FePt2Cd (P4/mmm)

This crystal was derived from FePt2Zn (P4/mmm) by replacing Zn by Cd.

Method
Structure relaxed by PBEsol in the program VASP. Relaxed separately: the machine-learned potential PET-OMat-S.

Computing times, on virtual CPUs of a shared Intel Xeon server
Method | k-points | One run
PBEsol (VASP) | 14×14×5 | not given
r2SCAN (Quantum ESPRESSO) | 14×14×5 | 4.2 min on 12 CPUs
PET-OMat-S | n/a | under 1 s on 1 CPU
PBEsol+DMFT (w2dynamics) | 20×20×8 | not given
One run is the wall time to compute the 4-atom cell from scratch, at fixed geometry with those k-points, plus any analysis of its bands, orbitals and charges, which differs between methods. DMFT's k-points and times are for primitive cells, which can have fewer atoms, and one run covers its bands and all the iterations of its loop.

The anisotropy is the energy with the spins across an axis, as a mean over such directions, less that with them along it. Here that axis is the crystal's main axis of symmetry. It is the spin-orbit part alone, with no dipolar or shape energy, for a perfectly ordered crystal at 0 K, from the magnetic force theorem on a finer k-mesh than the one listed (in the first method, 23×23×9). In tests on 17 metals, PBEsol gave the measured sign for 16, but came within a factor of two for only 10. Bulk FePt2Cd was computed with parallel spins. At its relaxed geometry under PBEsol, the lower of two antiparallel starts ends about 20 meV per magnetic atom higher, and no other order was tried.

Structure
data_FePt2Cd
_symmetry_space_group_name_H-M 'P4/mmm'
_symmetry_Int_Tables_number 123
_cell_length_a 2.831
_cell_length_b 2.831
_cell_length_c 7.517
_cell_angle_alpha 90
_cell_angle_beta 90
_cell_angle_gamma 90
loop_
_atom_site_label
_atom_site_fract_x
_atom_site_fract_y
_atom_site_fract_z
Fe1 0 0 0
Cd1 0 0 0.5
Pt1 0.5 0.5 0.2235

Stability
At 0 K, PBEsol finds no imaginary vibration at the zone centre.

Properties
Method | Formation energy (eV/atom) | Spin moment per atom (μB) | Volume per atom (Å³) | Magnetocrystalline anisotropy (positive for an easy axis), in meV/atom
PBEsol | −0.249 | 0.88 | 15.06 | −0.418
PET-OMat-S | −0.271 | n/a | 15.81 | n/a

It has no band gap in PBEsol, and the states at the Fermi level are mainly Fe d and Pt d. LDA in the program GPAW disagrees on the magnetocrystalline anisotropy (positive for an easy axis), giving −0.250 meV/atom. Dynamical mean-field theory (PBEsol+DMFT in w2dynamics; U = 6.6 eV and J = 0.82 eV on Fe d) describes the paramagnet at 600 K. Such results depend on U and J. The paramagnet is a bad metal, in which d electrons of Fe scatter too strongly to form quasiparticles, so it has no mass enhancement. It has unscreened d moments of up to 2.8 μB.